Relaxed structures: Ta5Co

Films of Ta5Co with (100) faces were cut to different thicknesses. Each has the bulk's composition, and bare surfaces. The in-plane lattice was held at the bulk's, and all atoms relaxed.

Ta5Co (C2/m), relaxed in PBEsol:
{"group": "C2/m", "cell": {"a": 10.119, "b": 3.256, "c": 6.29, "beta": 108.37}, "sites": [["Co", "2c", 0, 0, 0.5], ["Ta", "2a", 0, 0, 0], ["Ta", "4i", 0.1614, 0.5, 0.337], ["Ta", "4i", 0.1628, 0.5, 0.8247]]}

The (100) surface of Ta5Co (C2/m), 4.8 Å film, spin-polarized, relaxed in PBEsol:
6
Lattice="6.29 0 0 0 3.2555 0 0 0 16.1261" pbc="T T F"
Ta 3.288 0 6.688
Ta 6.193 0 6.687
Ta 1.595 1.628 8.063
Co 4.74 1.628 8.063
Ta 3.287 0 9.439
Ta 6.192 0 9.438

The (100) surface of Ta5Co (C2/m), 9.6 Å film, spin-polarized, relaxed in PBEsol:
12
Lattice="6.29 0 0 0 3.2555 0 0 0 20.9283" pbc="T T F"
Ta 3.397 0 6.636
Ta 6.061 0 6.653
Ta 1.6 1.628 7.969
Co 4.74 1.628 8.18
Ta 0.01 0 9.599
Ta 3.195 0 9.619
Ta 1.59 1.628 11.309
Ta 4.775 1.628 11.329
Co 0.045 0 12.749
Ta 3.185 0 12.959
Ta 1.389 1.628 14.292
Ta 5.014 1.628 14.275

The (100) surface of Ta5Co (C2/m), 14.4 Å film, relaxed in PBEsol:
18
Lattice="6.29 0 0 0 3.2555 0 0 0 25.7306" pbc="T T F"
Ta 3.346 0 6.616
Ta 5.998 0 6.664
Ta 1.575 1.628 7.967
Co 4.737 1.628 8.19
Ta 0.011 0 9.617
Ta 3.196 0 9.621
Ta 1.574 1.628 11.306
Ta 4.8 1.628 11.323
Co 0.045 0 12.865
Ta 3.19 0 12.865
Ta 1.58 1.628 14.407
Ta 4.806 1.628 14.425
Ta 0.079 0 16.114
Ta 3.184 0 16.11
Co 1.643 1.628 17.54
Ta 4.806 1.628 17.764
Ta 0.382 0 19.067
Ta 3.034 0 19.114

The (100) surface of Ta5Co (C2/m), 19.2 Å film, relaxed in PBEsol:
24
Lattice="6.29 0 0 0 3.2555 0 0 0 30.5329" pbc="T T F"
Ta 3.35 0 6.613
Ta 5.999 0 6.668
Ta 1.577 1.628 7.966
Co 4.741 1.628 8.193
Ta 0.011 0 9.622
Ta 3.196 0 9.62
Ta 1.573 1.628 11.305
Ta 4.796 1.628 11.325
Co 0.048 0 12.872
Ta 3.187 0 12.86
Ta 1.582 1.628 14.414
Ta 4.813 1.628 14.428
Ta 0.103 0 16.119
Ta 3.163 0 16.105
Co 1.637 1.628 17.661
Ta 4.788 1.628 17.673
Ta 0.112 0 19.228
Ta 3.179 0 19.208
Ta 1.675 1.628 20.911
Ta 4.779 1.628 20.913
Co 3.235 0 22.34
Ta 0.108 0 22.566
Ta 1.977 1.628 23.865
Ta 4.625 1.628 23.92
